Relaxed structures: Li4Sr3Si2N6

In Li4Sr3Si2N6, one N atom in 18 (7-fold site) was replaced by C, O or P. All runs used one cell of 45 atoms, in which the atoms and the lattice relaxed.

C substituting for N (7-fold site) in Li4Sr3Si2N6 (C2/m), 1 in 18, spin-polarized, relaxed in r2SCAN:
45
Lattice="-3.1019 4.8592 -6.2433 3.0799 4.81 6.2156 6.1263 0.0039 -6.1973" pbc="T T T"
N 1.047 4.869 -10.12
Si 0.612 4.904 -8.321
C 1.232 3.399 -7.484
N 1.145 6.335 -7.519
Li 5.275 6.559 -6.976
Li 5.273 3.122 -6.938
Sr 3.087 4.896 -6.237
Li 0.796 6.554 -5.508
Li 3.884 7.984 -5.47
Li 3.916 1.707 -5.443
Li 0.827 3.102 -5.409
N -1.26 6.287 -4.968
N -1.239 3.387 -4.95
N 4.893 3.391 -4.932
N 4.904 6.288 -4.934
Si -0.699 4.844 -4.194
Si 5.447 4.834 -4.162
N 1.087 4.846 -3.867
N 7.232 4.818 -3.845
Sr -0.006 1.845 -3.094
Sr 6.125 1.836 -3.1
Sr 3.04 3.004 -3.119
Sr 3.021 6.69 -3.129
Sr -0.035 7.825 -3.15
Sr 6.166 7.782 -3.108
N -1.133 4.845 -2.377
N 5.024 4.83 -2.344
Si 0.646 4.845 -2.046
Si 6.815 4.803 -2.027
N 7.341 3.344 -1.262
N 1.205 3.403 -1.274
N 7.391 6.233 -1.252
N 1.184 6.301 -1.29
Li 2.197 1.721 -0.751
Li 5.276 3.128 -0.743
Li 5.351 6.477 -0.716
Li 2.181 7.957 -0.742
Sr 3.089 4.886 -0.05
Sr -0.02 9.646 -0.026
Li 0.836 6.517 0.736
Li 0.86 3.15 0.755
N 4.908 3.361 1.266
N 4.912 6.266 1.277
Si 5.441 4.816 2.028
N 5 4.844 3.831

C substituting for N (7-fold site) in Li4Sr3Si2N6 (C2/m), 1 in 18, spin-polarized, relaxed in PBEsol:
45
Lattice="-3.0884 4.8412 -6.2198 3.0661 4.794 6.1938 6.0937 0.0026 -6.172" pbc="T T T"
N 1.051 4.854 -10.093
Si 0.618 4.879 -8.286
C 1.237 3.378 -7.454
N 1.148 6.321 -7.491
Li 5.24 6.521 -6.952
Li 5.238 3.122 -6.915
Sr 3.047 4.871 -6.192
Sr 6.063 9.616 -6.187
Li 0.788 6.532 -5.484
Li 3.894 1.7 -5.42
Li 0.819 3.096 -5.388
Li 3.863 7.952 -5.446
N -1.266 6.273 -4.95
N -1.245 3.366 -4.931
N 4.856 3.369 -4.911
N 4.866 6.271 -4.917
Si -0.703 4.827 -4.177
Si 5.412 4.815 -4.144
N 1.093 4.829 -3.861
N 7.205 4.802 -3.836
Sr -0.006 1.838 -3.081
Sr 6.097 1.827 -3.082
Sr 3.025 2.989 -3.103
Sr 3.009 6.667 -3.112
Sr -0.032 7.797 -3.133
Sr 6.132 7.753 -3.09
N -1.135 4.828 -2.36
N 4.988 4.812 -2.324
Si 0.653 4.827 -2.039
Si 6.789 4.786 -2.018
N 7.315 3.323 -1.254
N 1.212 3.381 -1.268
N 1.191 6.287 -1.284
N 7.365 6.22 -1.244
Li 2.181 1.704 -0.753
Li 5.249 3.123 -0.742
Li 5.319 6.453 -0.716
Li 2.171 7.944 -0.745
Sr 3.072 4.87 -0.047
Li 0.834 6.494 0.734
Li 0.859 3.139 0.754
N 4.874 3.34 1.262
N 4.877 6.254 1.276
Si 5.409 4.798 2.023
N 4.968 4.823 3.828

O substituting for N (7-fold site) in Li4Sr3Si2N6 (C2/m), 1 in 18, relaxed in r2SCAN:
45
Lattice="-3.0956 4.8069 -6.1552 3.1046 4.8397 6.1762 6.1396 -0.0079 -6.131" pbc="T T T"
N 1.076 4.755 -9.954
Si 0.633 4.847 -8.201
O 1.141 3.395 -7.428
N 1.218 6.211 -7.379
Li 5.299 3.115 -6.88
Li 5.319 6.542 -6.856
Sr 3.151 4.832 -6.153
Sr 6.114 0.019 -6.111
Li 3.914 1.736 -5.399
Li 0.839 3.137 -5.384
Li 0.859 6.484 -5.381
Li 3.925 7.929 -5.394
N -1.219 3.363 -4.898
N 4.935 3.371 -4.855
N -1.232 6.271 -4.878
N 4.929 6.276 -4.866
Si -0.69 4.819 -4.123
Si 5.469 4.828 -4.094
N 1.1 4.816 -3.831
N 7.255 4.841 -3.8
Sr 0.004 1.82 -3.066
Sr 3.069 3.021 -3.061
Sr 3.052 6.637 -3.08
Sr -0.006 7.81 -3.06
Sr 6.176 7.813 -3.062
Sr 6.17 1.843 -3.039
N -1.1 4.81 -2.305
N 5.054 4.855 -2.274
Si 0.684 4.814 -2.008
Si 6.85 4.836 -1.989
N 1.223 3.36 -1.248
N 7.386 3.385 -1.225
N 1.239 6.265 -1.246
N 7.36 6.301 -1.217
Li 2.224 1.705 -0.704
Li 5.302 3.14 -0.714
Li 5.328 6.402 -0.717
Li 2.157 7.945 -0.719
Sr 3.026 4.787 0.071
Li 0.838 3.115 0.752
Li 0.87 6.515 0.766
N 4.947 3.372 1.277
N 4.959 6.288 1.277
Si 5.483 4.82 2.031
N 5.083 4.799 3.873

O substituting for N (7-fold site) in Li4Sr3Si2N6 (C2/m), 1 in 18, relaxed in PBEsol:
45
Lattice="-3.08 4.792 -6.1352 3.0908 4.8273 6.1572 6.0997 -0.0075 -6.1062" pbc="T T T"
N 1.077 4.738 -9.931
Si 0.637 4.829 -8.173
O 1.149 3.371 -7.4
N 1.223 6.199 -7.35
Li 5.264 3.104 -6.856
Li 5.29 6.528 -6.831
Sr 6.074 0.022 -6.086
Sr 3.144 4.823 -6.138
Li 3.884 1.724 -5.374
Li 0.835 3.137 -5.358
Li 0.856 6.458 -5.357
Li 3.9 7.914 -5.367
N -1.227 3.345 -4.878
N -1.239 6.26 -4.861
N 4.889 3.354 -4.837
N 4.884 6.265 -4.847
Si -0.699 4.805 -4.104
Si 5.426 4.814 -4.075
N 1.101 4.804 -3.823
N 7.22 4.828 -3.791
Sr 0 1.81 -3.057
Sr 3.03 6.617 -3.067
Sr -0.009 7.787 -3.051
Sr 6.139 7.792 -3.053
Sr 6.131 1.841 -3.027
Sr 3.048 3.011 -3.048
N -1.108 4.798 -2.283
N 5.009 4.838 -2.254
Si 0.687 4.799 -1.998
Si 6.813 4.824 -1.976
N 1.225 3.34 -1.242
N 7.352 3.371 -1.214
N 1.243 6.254 -1.238
N 7.323 6.294 -1.208
Li 2.212 1.696 -0.703
Li 5.27 3.13 -0.711
Li 5.286 6.407 -0.716
Li 2.145 7.925 -0.715
Sr 3.018 4.773 0.065
Li 0.836 3.112 0.753
Li 0.87 6.49 0.769
N 4.909 3.353 1.275
N 4.921 6.28 1.277
Si 5.444 4.807 2.028
N 5.048 4.784 3.872

P substituting for N (7-fold site) in Li4Sr3Si2N6 (C2/m), 1 in 18, relaxed in r2SCAN:
45
Lattice="-3.1048 4.9287 -6.3131 3.059 4.8425 6.2682 6.2191 -0.0003 -6.3131" pbc="T T T"
Sr 3.015 4.937 -12.502
N 1.095 5.008 -10.3
Si 0.623 5.087 -8.521
P 1.31 3.323 -7.434
Li 5.353 3.111 -7.068
Li 5.436 6.704 -7.124
Sr 3.333 5.132 -6.498
Li 0.821 6.605 -5.659
Li 3.907 1.84 -5.557
Li 3.924 8.068 -5.57
Li 0.855 3.242 -5.237
N 4.957 3.461 -5.079
N -1.274 3.445 -4.954
N -1.269 6.357 -5.023
N 5.009 6.361 -5
Si 5.534 4.87 -4.265
Si -0.734 4.912 -4.212
N 7.337 4.818 -3.96
N 1.044 4.899 -3.856
Sr 2.998 6.687 -3.27
Sr 6.173 1.899 -3.215
Sr 3.079 3.101 -3.202
Sr 6.285 7.791 -3.207
Sr -0.005 7.893 -3.227
Sr 0.048 1.81 -3.095
N 5.149 4.781 -2.456
N -1.175 4.926 -2.387
Si 6.941 4.779 -2.146
Si 0.613 4.893 -2.059
N 4.269 1.573 -1.41
N 7.446 3.329 -1.343
N 1.189 3.442 -1.299
N 7.493 6.211 -1.346
N 1.163 6.351 -1.3
Li 2.189 1.76 -0.785
Li 5.285 3.192 -0.838
Li 5.483 6.197 -0.805
Li 2.071 8.027 -0.695
Sr 3.039 4.999 -0.043
Li 0.865 3.18 0.747
Li 0.814 6.59 0.76
N 4.965 3.362 1.223
N 4.892 6.282 1.261
Si 5.464 4.843 1.98
N 5.024 4.884 3.788

P substituting for N (7-fold site) in Li4Sr3Si2N6 (C2/m), 1 in 18, relaxed in PBEsol:
45
Lattice="-3.0891 4.9035 -6.2826 3.0454 4.829 6.2458 6.1841 -0.0042 -6.284" pbc="T T T"
N 1.097 4.989 -10.265
N 5.003 4.904 -8.643
Si 0.632 5.058 -8.478
P 1.311 3.288 -7.395
Li 5.409 6.671 -7.088
Li 5.323 3.096 -7.041
Sr 3.317 5.097 -6.468
Sr 6.082 0.011 -6.157
Li 0.824 6.562 -5.621
Li 3.881 1.826 -5.531
Li 3.904 8.032 -5.534
Li 0.847 3.234 -5.209
N 4.919 3.438 -5.06
N -1.276 6.342 -4.995
N 4.97 6.346 -4.975
N -1.279 3.424 -4.932
Si -0.74 4.894 -4.186
Si 5.496 4.851 -4.244
N 7.311 4.8 -3.952
N 1.049 4.883 -3.844
Sr 6.138 1.897 -3.195
Sr 3.064 3.08 -3.182
Sr 2.983 6.651 -3.247
Sr 6.25 7.759 -3.186
Sr -0.003 7.857 -3.207
Sr 0.05 1.799 -3.08
N 5.113 4.756 -2.435
Si 6.915 4.761 -2.136
Si 0.618 4.872 -2.046
N 4.264 1.573 -1.396
N 7.419 3.31 -1.332
N 1.195 3.415 -1.291
N 7.463 6.199 -1.337
N 1.173 6.332 -1.285
Li 2.178 1.742 -0.783
Li 5.259 3.186 -0.829
Li 5.447 6.152 -0.801
Li 2.06 8.004 -0.688
Sr 3.013 4.969 -0.028
Li 0.859 3.169 0.749
Li 0.815 6.564 0.768
N 4.929 3.34 1.226
N 4.85 6.27 1.254
Si 5.428 4.827 1.975
N 4.992 4.879 3.786
